Relaxed structures: TaWO4

Films of TaWO4 with (010) faces were cut to different thicknesses. Each has the bulk's composition, and bare surfaces. Indices refer to the conventional cell of the ordered crystal (Cmmm). On the tetragonal axes of the simpler crystal in which W and Ta aren't told apart, (010) is of the type {110}. The in-plane lattice was held at the bulk's, and all atoms relaxed.

The (010) surface of TaWO4 (Cmmm), 3.5 Å film, relaxed in PBE (VASP):
6
Lattice="2.7918 0 0 0 7.0613 0 0 0 16.0327" pbc="T T F"
O 0 0 6.687
W 1.396 0 8.016
O 1.396 2.037 8.016
Ta 0 3.531 8.016
O 1.396 5.024 8.016
O 0 0 9.346

The (010) surface of TaWO4 (Cmmm), 7.1 Å film, relaxed in PBE (VASP):
12
Lattice="2.7918 0 0 0 7.0613 0 0 0 19.5817" pbc="T T F"
O 0 0 6.286
W 1.396 0 7.662
O 1.396 2.058 7.916
O 1.396 5.004 7.916
Ta 0 3.531 8.382
O 0 0 9.317
O 0 3.531 10.265
Ta 0 0 11.2
O 1.396 1.473 11.666
O 1.396 5.588 11.666
W 1.396 3.531 11.92
O 0 3.531 13.295

The (010) surface of TaWO4 (Cmmm), 10.6 Å film, relaxed in PBE (VASP):
18
Lattice="2.7918 0 0 0 7.0613 0 0 0 23.1307" pbc="T T F"
O 0 0 6.542
W 1.396 0 7.916
O 1.396 2.028 7.901
O 1.396 5.034 7.901
Ta 0 3.531 8.148
O 0 0 9.479
O 0 3.531 10.035
Ta 0 0 11.565
O 1.396 1.535 11.565
W 1.396 3.531 11.565
O 1.396 5.527 11.565
O 0 3.531 13.096
O 0 0 13.652
Ta 0 3.531 14.983
W 1.396 0 15.215
O 1.396 2.028 15.23
O 1.396 5.034 15.23
O 0 0 16.589

The (010) surface of TaWO4 (Cmmm), 14.2 Å film, relaxed in PBE (VASP):
24
Lattice="2.7918 0 0 0 7.0613 0 0 0 26.6797" pbc="T T F"
O 0 0 6.4
W 1.396 0 7.77
O 1.396 2.052 7.881
O 1.396 5.01 7.881
Ta 0 3.531 8.271
O 0 0 9.346
O 0 3.531 10.137
Ta 0 0 11.36
O 1.396 1.546 11.492
O 1.396 5.516 11.492
W 1.396 3.531 11.754
O 0 3.531 13.235
O 0 0 13.445
W 1.396 0 14.925
O 1.396 1.985 15.188
O 1.396 5.076 15.188
Ta 0 3.531 15.32
O 0 0 16.542
O 0 3.531 17.334
Ta 0 0 18.409
O 1.396 1.479 18.799
O 1.396 5.582 18.799
W 1.396 3.531 18.91
O 0 3.531 20.279
